Relaxed structures: Hg2ZnSSe2

In Hg2ZnSSe2, every Zn atom was replaced by Be, Mg or Pb. Each began in the structure of Hg2ZnSSe2, and the atoms and the lattice relaxed within its symmetry.

Hg2ZnSSe2 (P3m1), relaxed in r2SCAN+SOC:
{"group": "P3m1", "cell": {"a": 4.151, "c": 20.767}, "sites": [["Hg", "1a", 0, 0, 0.1825], ["Hg", "1a", 0, 0, 0.5014], ["Hg", "1a", 0, 0, 0.824], ["Hg", "1c", "2/3", "1/3", 0.0031], ["S", "1a", 0, 0, 0.624], ["S", "1c", "2/3", "1/3", 0.4574], ["Se", "1a", 0, 0, 0.3092], ["Se", "1a", 0, 0, 0.9503], ["Se", "1c", "2/3", "1/3", 0.1293], ["Se", "1c", "2/3", "1/3", 0.7716], ["Zn", "1c", "2/3", "1/3", 0.3454], ["Zn", "1c", "2/3", "1/3", 0.6535]]}

Hg2ZnSSe2 (P3m1), relaxed in HISS:
{"group": "P3m1", "cell": {"a": 4.153, "c": 20.558}, "sites": [["Hg", "1a", 0, 0, 0.1805], ["Hg", "1a", 0, 0, 0.501], ["Hg", "1a", 0, 0, 0.8242], ["Hg", "1c", "2/3", "1/3", 0.002], ["S", "1a", 0, 0, 0.624], ["S", "1c", "2/3", "1/3", 0.4581], ["Se", "1a", 0, 0, 0.3084], ["Se", "1a", 0, 0, 0.9514], ["Se", "1c", "2/3", "1/3", 0.1296], ["Se", "1c", "2/3", "1/3", 0.7734], ["Zn", "1c", "2/3", "1/3", 0.3445], ["Zn", "1c", "2/3", "1/3", 0.6547]]}

Hg2ZnSSe2 (P3m1), relaxed in HSE06:
{"group": "P3m1", "cell": {"a": 4.184, "c": 20.682}, "sites": [["Hg", "1a", 0, 0, 0.1804], ["Hg", "1a", 0, 0, 0.5009], ["Hg", "1a", 0, 0, 0.824], ["Hg", "1c", "2/3", "1/3", 0.0019], ["S", "1a", 0, 0, 0.6241], ["S", "1c", "2/3", "1/3", 0.4582], ["Se", "1a", 0, 0, 0.3086], ["Se", "1a", 0, 0, 0.9514], ["Se", "1c", "2/3", "1/3", 0.1297], ["Se", "1c", "2/3", "1/3", 0.7733], ["Zn", "1c", "2/3", "1/3", 0.3445], ["Zn", "1c", "2/3", "1/3", 0.6546]]}

Hg2BeSSe2 (P3m1), unstable to distortion according to a learned potential, relaxed in r2SCAN:
{"group": "P3m1", "cell": {"a": 4.006, "c": 20.692}, "sites": [["Be", "1c", "2/3", "1/3", 0.3508], ["Be", "1c", "2/3", "1/3", 0.6526], ["Hg", "1a", 0, 0, 0.1929], ["Hg", "1a", 0, 0, 0.5038], ["Hg", "1a", 0, 0, 0.8197], ["Hg", "1c", "2/3", "1/3", 0.0061], ["S", "1a", 0, 0, 0.6246], ["S", "1c", "2/3", "1/3", 0.4502], ["Se", "1a", 0, 0, 0.3182], ["Se", "1a", 0, 0, 0.9442], ["Se", "1c", "2/3", "1/3", 0.1306], ["Se", "1c", "2/3", "1/3", 0.7581]]}

Hg2BeSSe2 (P3m1), unstable to distortion according to a learned potential, relaxed in PBEsol:
{"group": "P3m1", "cell": {"a": 3.979, "c": 20.482}, "sites": [["Be", "1c", "2/3", "1/3", 0.3504], ["Be", "1c", "2/3", "1/3", 0.6515], ["Hg", "1a", 0, 0, 0.1929], ["Hg", "1a", 0, 0, 0.5035], ["Hg", "1a", 0, 0, 0.8193], ["Hg", "1c", "2/3", "1/3", 0.0059], ["S", "1a", 0, 0, 0.6249], ["S", "1c", "2/3", "1/3", 0.4508], ["Se", "1a", 0, 0, 0.3188], ["Se", "1a", 0, 0, 0.9445], ["Se", "1c", "2/3", "1/3", 0.1311], ["Se", "1c", "2/3", "1/3", 0.7582]]}

Hg2BeSSe2 (P3m1), unstable to distortion according to a learned potential, relaxed in r2SCAN+SOC:
{"group": "P3m1", "cell": {"a": 3.999, "c": 20.617}, "sites": [["Be", "1c", "2/3", "1/3", 0.3505], ["Be", "1c", "2/3", "1/3", 0.6525], ["Hg", "1a", 0, 0, 0.1926], ["Hg", "1a", 0, 0, 0.5037], ["Hg", "1a", 0, 0, 0.8198], ["Hg", "1c", "2/3", "1/3", 0.006], ["S", "1a", 0, 0, 0.6245], ["S", "1c", "2/3", "1/3", 0.4504], ["Se", "1a", 0, 0, 0.3179], ["Se", "1a", 0, 0, 0.9445], ["Se", "1c", "2/3", "1/3", 0.1306], ["Se", "1c", "2/3", "1/3", 0.7586]]}

Hg2BeSSe2 (P3m1), unstable to distortion according to a learned potential, relaxed in HISS:
{"group": "P3m1", "cell": {"a": 4.007, "c": 20.365}, "sites": [["Be", "1c", "2/3", "1/3", 0.3502], ["Be", "1c", "2/3", "1/3", 0.6534], ["Hg", "1a", 0, 0, 0.1908], ["Hg", "1a", 0, 0, 0.5029], ["Hg", "1a", 0, 0, 0.8196], ["Hg", "1c", "2/3", "1/3", 0.0049], ["S", "1a", 0, 0, 0.6248], ["S", "1c", "2/3", "1/3", 0.4512], ["Se", "1a", 0, 0, 0.3173], ["Se", "1a", 0, 0, 0.9454], ["Se", "1c", "2/3", "1/3", 0.131], ["Se", "1c", "2/3", "1/3", 0.7602]]}

Hg2BeSSe2 (P3m1), unstable to distortion according to a learned potential, relaxed in HSE06:
{"group": "P3m1", "cell": {"a": 4.026, "c": 20.476}, "sites": [["Be", "1c", "2/3", "1/3", 0.3503], ["Be", "1c", "2/3", "1/3", 0.6532], ["Hg", "1a", 0, 0, 0.1912], ["Hg", "1a", 0, 0, 0.503], ["Hg", "1a", 0, 0, 0.8193], ["Hg", "1c", "2/3", "1/3", 0.005], ["S", "1a", 0, 0, 0.625], ["S", "1c", "2/3", "1/3", 0.4509], ["Se", "1a", 0, 0, 0.3178], ["Se", "1a", 0, 0, 0.9452], ["Se", "1c", "2/3", "1/3", 0.1311], ["Se", "1c", "2/3", "1/3", 0.7596]]}

Hg2MgSSe2 (P3m1), relaxed in r2SCAN:
{"group": "P3m1", "cell": {"a": 4.26, "c": 20.795}, "sites": [["Hg", "1a", 0, 0, 0.177], ["Hg", "1a", 0, 0, 0.5006], ["Hg", "1a", 0, 0, 0.8254], ["Hg", "1c", "2/3", "1/3", 0.0008], ["Mg", "1c", "2/3", "1/3", 0.343], ["Mg", "1c", "2/3", "1/3", 0.6531], ["S", "1a", 0, 0, 0.6244], ["S", "1c", "2/3", "1/3", 0.4613], ["Se", "1a", 0, 0, 0.3057], ["Se", "1a", 0, 0, 0.9536], ["Se", "1c", "2/3", "1/3", 0.1292], ["Se", "1c", "2/3", "1/3", 0.7778]]}

Hg2MgSSe2 (P3m1), relaxed in PBEsol:
{"group": "P3m1", "cell": {"a": 4.241, "c": 20.593}, "sites": [["Hg", "1a", 0, 0, 0.1764], ["Hg", "1a", 0, 0, 0.5002], ["Hg", "1a", 0, 0, 0.8251], ["Hg", "1c", "2/3", "1/3", 0.0005], ["Mg", "1c", "2/3", "1/3", 0.3433], ["Mg", "1c", "2/3", "1/3", 0.6524], ["S", "1a", 0, 0, 0.6245], ["S", "1c", "2/3", "1/3", 0.4626], ["Se", "1a", 0, 0, 0.3051], ["Se", "1a", 0, 0, 0.9538], ["Se", "1c", "2/3", "1/3", 0.1291], ["Se", "1c", "2/3", "1/3", 0.7786]]}

Hg2MgSSe2 (P3m1), relaxed in r2SCAN+SOC:
{"group": "P3m1", "cell": {"a": 4.251, "c": 20.743}, "sites": [["Hg", "1a", 0, 0, 0.1768], ["Hg", "1a", 0, 0, 0.5005], ["Hg", "1a", 0, 0, 0.8256], ["Hg", "1c", "2/3", "1/3", 0.0009], ["Mg", "1c", "2/3", "1/3", 0.3429], ["Mg", "1c", "2/3", "1/3", 0.6531], ["S", "1a", 0, 0, 0.6243], ["S", "1c", "2/3", "1/3", 0.4615], ["Se", "1a", 0, 0, 0.3051], ["Se", "1a", 0, 0, 0.9537], ["Se", "1c", "2/3", "1/3", 0.129], ["Se", "1c", "2/3", "1/3", 0.7783]]}

Hg2MgSSe2 (P3m1), relaxed in HISS:
{"group": "P3m1", "cell": {"a": 4.238, "c": 20.632}, "sites": [["Hg", "1a", 0, 0, 0.1759], ["Hg", "1a", 0, 0, 0.5005], ["Hg", "1a", 0, 0, 0.8259], ["Hg", "1c", "2/3", "1/3", 0.0005], ["Mg", "1c", "2/3", "1/3", 0.3428], ["Mg", "1c", "2/3", "1/3", 0.6538], ["S", "1a", 0, 0, 0.6239], ["S", "1c", "2/3", "1/3", 0.4617], ["Se", "1a", 0, 0, 0.3043], ["Se", "1a", 0, 0, 0.9542], ["Se", "1c", "2/3", "1/3", 0.129], ["Se", "1c", "2/3", "1/3", 0.7792]]}

Hg2MgSSe2 (P3m1), relaxed in HSE06:
{"group": "P3m1", "cell": {"a": 4.263, "c": 20.748}, "sites": [["Hg", "1a", 0, 0, 0.1763], ["Hg", "1a", 0, 0, 0.5005], ["Hg", "1a", 0, 0, 0.8254], ["Hg", "1c", "2/3", "1/3", 0.0005], ["Mg", "1c", "2/3", "1/3", 0.3429], ["Mg", "1c", "2/3", "1/3", 0.6535], ["S", "1a", 0, 0, 0.6241], ["S", "1c", "2/3", "1/3", 0.4616], ["Se", "1a", 0, 0, 0.305], ["Se", "1a", 0, 0, 0.954], ["Se", "1c", "2/3", "1/3", 0.1293], ["Se", "1c", "2/3", "1/3", 0.7785]]}

Hg2PbSSe2 (P3m1), unstable to distortion according to a learned potential, relaxed in r2SCAN:
{"group": "P3m1", "cell": {"a": 4.345, "c": 23.043}, "sites": [["Hg", "1a", 0, 0, 0.1549], ["Hg", "1a", 0, 0, 0.4998], ["Hg", "1a", 0, 0, 0.8445], ["Hg", "1c", "2/3", "1/3", 0.9995], ["Pb", "1c", "2/3", "1/3", 0.3364], ["Pb", "1c", "2/3", "1/3", 0.6676], ["S", "1a", 0, 0, 0.6146], ["S", "1c", "2/3", "1/3", 0.4711], ["Se", "1a", 0, 0, 0.2745], ["Se", "1a", 0, 0, 0.9634], ["Se", "1c", "2/3", "1/3", 0.119], ["Se", "1c", "2/3", "1/3", 0.8065]]}

Hg2PbSSe2 (P3m1), unstable to distortion according to a learned potential, relaxed in PBEsol:
{"group": "P3m1", "cell": {"a": 4.314, "c": 22.743}, "sites": [["Hg", "1a", 0, 0, 0.1557], ["Hg", "1a", 0, 0, 0.5], ["Hg", "1a", 0, 0, 0.844], ["Hg", "1c", "2/3", "1/3", 0.9996], ["Pb", "1c", "2/3", "1/3", 0.3374], ["Pb", "1c", "2/3", "1/3", 0.6678], ["S", "1a", 0, 0, 0.6144], ["S", "1c", "2/3", "1/3", 0.4708], ["Se", "1a", 0, 0, 0.2748], ["Se", "1a", 0, 0, 0.9628], ["Se", "1c", "2/3", "1/3", 0.1188], ["Se", "1c", "2/3", "1/3", 0.8056]]}

Hg2PbSSe2 (P3m1), unstable to distortion according to a learned potential, relaxed in r2SCAN+SOC:
{"group": "P3m1", "cell": {"a": 4.324, "c": 23.083}, "sites": [["Hg", "1a", 0, 0, 0.1544], ["Hg", "1a", 0, 0, 0.4995], ["Hg", "1a", 0, 0, 0.8451], ["Hg", "1c", "2/3", "1/3", 0.9995], ["Pb", "1c", "2/3", "1/3", 0.3359], ["Pb", "1c", "2/3", "1/3", 0.6679], ["S", "1a", 0, 0, 0.6142], ["S", "1c", "2/3", "1/3", 0.4715], ["Se", "1a", 0, 0, 0.2736], ["Se", "1a", 0, 0, 0.9637], ["Se", "1c", "2/3", "1/3", 0.1187], ["Se", "1c", "2/3", "1/3", 0.8076]]}

Hg2PbSSe2 (P3m1), unstable to distortion according to a learned potential, relaxed in HISS:
{"group": "P3m1", "cell": {"a": 4.311, "c": 22.984}, "sites": [["Hg", "1a", 0, 0, 0.154], ["Hg", "1a", 0, 0, 0.4999], ["Hg", "1a", 0, 0, 0.8451], ["Hg", "1c", "2/3", "1/3", 0.9993], ["Pb", "1c", "2/3", "1/3", 0.3352], ["Pb", "1c", "2/3", "1/3", 0.6675], ["S", "1a", 0, 0, 0.6146], ["S", "1c", "2/3", "1/3", 0.4716], ["Se", "1a", 0, 0, 0.2736], ["Se", "1a", 0, 0, 0.964], ["Se", "1c", "2/3", "1/3", 0.1189], ["Se", "1c", "2/3", "1/3", 0.808]]}

Hg2PbSSe2 (P3m1), unstable to distortion according to a learned potential, relaxed in HSE06:
{"group": "P3m1", "cell": {"a": 4.346, "c": 23.062}, "sites": [["Hg", "1a", 0, 0, 0.1545], ["Hg", "1a", 0, 0, 0.5001], ["Hg", "1a", 0, 0, 0.8445], ["Hg", "1c", "2/3", "1/3", 0.9993], ["Pb", "1c", "2/3", "1/3", 0.3357], ["Pb", "1c", "2/3", "1/3", 0.6674], ["S", "1a", 0, 0, 0.615], ["S", "1c", "2/3", "1/3", 0.4712], ["Se", "1a", 0, 0, 0.2743], ["Se", "1a", 0, 0, 0.9636], ["Se", "1c", "2/3", "1/3", 0.119], ["Se", "1c", "2/3", "1/3", 0.8071]]}
